Crystal record: Ba2Hf2As3Br3 (P-6m2)

Ba2Hf2As3Br3 was modelled from Ba2Hf2P3Cl3 (P-6m2; itself made from BaZrSe3 by substitution) by replacing Cl by Br, then replacing P by As.

How was it computed?
The geometry is from PBEsol (GPAW, 500 eV cutoff) under symmetry constraints. Values from the machine-learned potential PET-OMat-S follow a separate relaxation.

Computing times, on virtual CPUs of a shared server
Method | k-points | One run
PBEsol (GPAW) | 6×6×5 | 3.2 min on 2 CPUs
PET-OMat-S | n/a | under 1 s on 1 CPU
One run is the wall time to compute the 10-atom cell from scratch, at fixed geometry with those k-points, plus any analysis of its bands, orbitals and charges, which differs between methods.

A machine-learned potential finds that this structure, once disturbed, distorts and gains at least 20 meV per atom. The density of states is a broadened average over interpolated bands, and can be 20% or more from the value at the Fermi level itself. The formation energy's elemental references include the Br2 molecule.

What does the calculation predict?
Property | PBEsol | PET-OMat-S
Formation energy (eV/atom) | −1.247 | −1.217
Volume per atom (Å³) | 27.07 | 29.21
Density of states at E_F (states/eV per atom) | 0.33 | n/a

It has no band gap in PBEsol, and the states at the Fermi level are mainly Hf d and As p.

What is known of its stability?
At 0 K, PET-OMat-S finds it unstable, with imaginary vibration at the zone centre (down to 32i cm⁻¹).

Where are the atoms?
The crystal is hexagonal (P-6m2). Its primitive cell in extended XYZ format, in Å:
10
Lattice="-3.5147 6.0877 0 -3.5147 -6.0877 0 0 0 6.3259" pbc="T T T"
As -5.095 1.117 3.163
As -1.935 1.117 3.163
As -3.515 3.854 3.163
Br -1.853 -1.07 0
Br -5.177 -1.07 0
Br -3.515 -3.948 0
Ba -3.515 2.029 0
Ba -3.515 -2.029 3.163
Hf 0 0 4.554
Hf 0 0 1.772